Relaxed structures: Gd2CuO4

Films of Gd2CuO4 with (100) faces were cut to different thicknesses. Each has the bulk's composition, and bare surfaces. The in-plane lattice was held at the bulk's, and all atoms relaxed.

The (100) surface of Gd2CuO4 (I4/mmm), 3.9 Å film, spin-polarized, relaxed in PBEsol:
14
Lattice="11.7856 0 0 0 3.8532 0 0 0 14.9267" pbc="T T F"
Cu 5.893 1.927 6.443
O 2.828 0 6.456
O 5.893 0 6.529
O 8.958 0 6.456
O 0 0 6.609
Gd 1.726 1.927 6.809
Gd 10.059 1.927 6.809
Gd 4.167 0 8.117
Gd 7.619 0 8.117
O 5.893 1.927 8.317
O 0 1.927 8.397
Cu 0 0 8.484
O 3.065 1.927 8.471
O 8.721 1.927 8.471

The (100) surface of Gd2CuO4 (I4/mmm), 5.8 Å film, spin-polarized, relaxed in PBEsol:
21
Lattice="11.7856 0 0 0 3.8532 0 0 0 16.8534" pbc="T T F"
O 2.847 0 6.457
O 8.938 0 6.457
Cu 5.893 1.927 6.521
O 0 0 6.552
Gd 1.786 1.927 6.611
Gd 9.999 1.927 6.611
O 5.893 0 6.677
Cu 0 0 8.427
Gd 4.169 0 8.427
Gd 7.616 0 8.427
O 0 1.927 8.427
O 2.938 1.927 8.427
O 5.893 1.927 8.427
O 8.848 1.927 8.427
O 5.893 0 10.177
Gd 1.786 1.927 10.243
Gd 9.999 1.927 10.243
O 0 0 10.301
Cu 5.893 1.927 10.332
O 2.847 0 10.397
O 8.938 0 10.397

The (100) surface of Gd2CuO4 (I4/mmm), 7.7 Å film, spin-polarized, relaxed in PBEsol:
28
Lattice="11.7856 0 0 0 3.8532 0 0 0 18.7801" pbc="T T F"
O 2.855 0 6.441
O 8.931 0 6.441
O 0 0 6.464
Gd 1.755 1.927 6.619
Cu 5.893 1.927 6.581
Gd 10.031 1.927 6.619
O 5.893 0 6.695
Cu 0 0 8.341
Gd 4.11 0 8.298
Gd 7.676 0 8.298
O 0 1.927 8.27
O 2.914 1.927 8.423
O 8.871 1.927 8.423
O 5.893 1.927 8.582
O 0 0 10.198
O 2.979 0 10.357
O 8.807 0 10.357
Cu 5.893 1.927 10.439
O 5.893 0 10.51
Gd 1.783 1.927 10.482
Gd 10.003 1.927 10.482
O 0 1.927 12.085
Cu 0 0 12.199
Gd 4.138 0 12.161
Gd 7.648 0 12.161
O 3.038 1.927 12.339
O 5.893 1.927 12.316
O 8.748 1.927 12.339
